Relaxed structures: BaSnO3

In BaSnO3, a fraction x of the Sn atoms was replaced by Nb. Every composition used one cell of 10 atoms with 2 of these sites, and the atoms and the lattice relaxed.

Ba2NbSnO6 (Fm-3m), unstable to distortion according to a learned potential, relaxed in r2SCAN (VASP):
{"group": "Fm-3m", "cell": {"a": 8.424}, "sites": [["Ba", "8c", 0.25, 0.25, 0.25], ["Nb", "4a", 0, 0, 0], ["O", "24e", 0, 0, 0.2368], ["Sn", "4b", 0, 0, 0.5]]}

Ba2NbSnO6 (Fm-3m), unstable to distortion according to a learned potential, relaxed in PBEsol (VASP):
{"group": "Fm-3m", "cell": {"a": 8.385}, "sites": [["Ba", "8c", 0.25, 0.25, 0.25], ["Nb", "4a", 0, 0, 0], ["O", "24e", 0, 0, 0.2366], ["Sn", "4b", 0, 0, 0.5]]}
